Relaxed structures: TiPd7

In TiPd7, a fraction x of the Ti atoms was replaced by Nb. Every composition used one cell of 16 atoms with 2 of these sites, and the atoms and the lattice relaxed.

TiPd7 (I4/mmm), relaxed in r2SCAN (our DFT code):
{"group": "I4/mmm", "cell": {"a": 3.9, "c": 15.626}, "sites": [["Pd", "2b", 0, 0, 0.5], ["Pd", "4e", 0, 0, 0.251], ["Pd", "8g", 0, 0.5, 0.1207], ["Ti", "2a", 0, 0, 0]]}

TiPd7 (I4/mmm), relaxed in PBEsol (our DFT code):
{"group": "I4/mmm", "cell": {"a": 3.869, "c": 15.514}, "sites": [["Pd", "2b", 0, 0, 0.5], ["Pd", "4e", 0, 0, 0.2511], ["Pd", "8g", 0, 0.5, 0.1213], ["Ti", "2a", 0, 0, 0]]}

TiPd7 (I4/mmm), relaxed in N12 (VASP):
{"group": "I4/mmm", "cell": {"a": 3.895, "c": 15.535}, "sites": [["Pd", "2b", 0, 0, 0.5], ["Pd", "4e", 0, 0, 0.2508], ["Pd", "8g", 0, 0.5, 0.1209], ["Ti", "2a", 0, 0, 0]]}

TiPd7 (started in I4/mmm), relaxed in HSE06 (our DFT code):
{"group": "Fmmm", "cell": {"a": 5.521, "b": 5.521, "c": 15.582}, "sites": [["Pd", "4b", 0, 0, 0.5], ["Pd", "8i", 0, 0, 0.2505], ["Pd", "16j", 0.25, 0.25, 0.1197], ["Ti", "4a", 0, 0, 0]]}

TiNbPd14 (Cmmm), relaxed in PBEsol (our DFT code):
{"group": "Cmmm", "cell": {"a": 5.505, "b": 15.47, "c": 5.506}, "sites": [["Nb", "2a", 0, 0, 0], ["Pd", "2b", 0, 0.5, 0], ["Pd", "2d", 0, 0, 0.5], ["Pd", "4i", 0, 0.2512, 0], ["Pd", "4j", 0, 0.2487, 0.5], ["Pd", "16r", 0.2494, 0.3784, 0.2504], ["Ti", "2c", 0, 0.5, 0.5]]}

TiNbPd14 (Cmmm), relaxed in N12 (VASP):
{"group": "Cmmm", "cell": {"a": 5.543, "b": 15.486, "c": 5.544}, "sites": [["Nb", "2a", 0, 0, 0], ["Pd", "2b", 0, 0.5, 0], ["Pd", "2d", 0, 0, 0.5], ["Pd", "4i", 0, 0.2509, 0], ["Pd", "4j", 0, 0.249, 0.5], ["Pd", "16r", 0.2495, 0.3788, 0.2503], ["Ti", "2c", 0, 0.5, 0.5]]}

TiNbPd14 (Cmmm), relaxed in HSE06 (our DFT code):
{"group": "Cmmm", "cell": {"a": 5.553, "b": 15.525, "c": 5.552}, "sites": [["Nb", "2a", 0, 0, 0], ["Pd", "2b", 0, 0.5, 0], ["Pd", "2d", 0, 0, 0.5], ["Pd", "4i", 0, 0.251, 0], ["Pd", "4j", 0, 0.2489, 0.5], ["Pd", "16r", 0.2496, 0.38, 0.2502], ["Ti", "2c", 0, 0.5, 0.5]]}

NbPd7 (Fmmm), relaxed in r2SCAN (our DFT code):
{"group": "Fmmm", "cell": {"a": 5.582, "b": 5.585, "c": 15.523}, "sites": [["Nb", "4a", 0, 0, 0], ["Pd", "4b", 0, 0, 0.5], ["Pd", "8i", 0, 0, 0.2518], ["Pd", "16j", 0.25, 0.25, 0.1213]]}

NbPd7 (Fmmm), relaxed in PBEsol (our DFT code):
{"group": "Fmmm", "cell": {"a": 5.538, "b": 5.539, "c": 15.422}, "sites": [["Nb", "4a", 0, 0, 0], ["Pd", "4b", 0, 0, 0.5], ["Pd", "8i", 0, 0, 0.2516], ["Pd", "16j", 0.25, 0.25, 0.1219]]}

NbPd7 (Fmmm), relaxed in N12 (VASP):
{"group": "Fmmm", "cell": {"a": 5.569, "b": 5.573, "c": 15.46}, "sites": [["Nb", "4a", 0, 0, 0], ["Pd", "4b", 0, 0, 0.5], ["Pd", "8i", 0, 0, 0.2516], ["Pd", "16j", 0.25, 0.25, 0.1216]]}

NbPd7 (Fmmm), relaxed in HSE06 (our DFT code):
{"group": "Fmmm", "cell": {"a": 5.582, "b": 5.585, "c": 15.469}, "sites": [["Nb", "4a", 0, 0, 0], ["Pd", "4b", 0, 0, 0.5], ["Pd", "8i", 0, 0, 0.2518], ["Pd", "16j", 0.25, 0.25, 0.1204]]}
